Computed properties of VNbRu2 (P4/mmm)

VNbRu2 was built from TaNbRu2 (Cmmm; itself made from TaRu by substitution) by replacing Ta by V.

Method
PBEsol: plane-wave DFT, gave the structure
MACE-MPA-0: machine-learned potential, relaxed for itself
r2SCAN: meta-GGA DFT, relaxed for itself

Computing times, on virtual CPUs of a shared Intel Xeon (Granite Rapids) server
Method | k-points | One run
PBEsol | 8×8×12 | 51 s on 1 CPU
r2SCAN | 8×8×12 | 94 s on 1 CPU
MACE-MPA-0 | n/a | under 1 s on 1 CPU
One run is the wall time to compute the 4-atom cell from scratch, at fixed geometry with those k-points, plus any analysis of its bands, orbitals and charges, which differs between methods.

The cell's proportions changed by 22% as it relaxed. A machine-learned potential finds that this structure, once disturbed, distorts and gains at least 57 meV per atom. The density of states is a broadened average over interpolated bands, and can be 20% or more from the value at the Fermi level itself. PBEsol: This metal's phonons change too much with the k-mesh or smearing to give. The Fermi velocity is from interpolated bands, which at times puts it 10 to 20% too low.

Structure
The crystal is tetragonal (P4/mmm). Its primitive cell in fractional coordinates:
a, b, c = 4.198, 4.198, 3.262 Å; α, β, γ = 90°, 90°, 90°
Nb 0 0 0.5
Ru 0 0.5 0
Ru 0.5 0 0
V 0.5 0.5 0.5

Properties
Formation energy (eV/atom): PBEsol gives −0.160, MACE-MPA-0 gives −0.189, r2SCAN gives −0.217
Volume per atom (Å³): PBEsol gives 14.37, MACE-MPA-0 gives 14.98, r2SCAN gives 14.62
Bulk modulus (GPa): MACE-MPA-0 gives 222
Density of states at E_F (states/eV per atom): PBEsol gives 1.48, r2SCAN gives 1.45
Mean Fermi velocity (10⁵ m/s): PBEsol gives 3.4, r2SCAN gives 3.4

It has no band gap in PBEsol, and the states at the Fermi level are mainly V d and Ru d.

Stability
At 0 K, MACE-MPA-0 finds it unstable, with imaginary vibration in a supercell of 64 atoms (down to 115i cm⁻¹).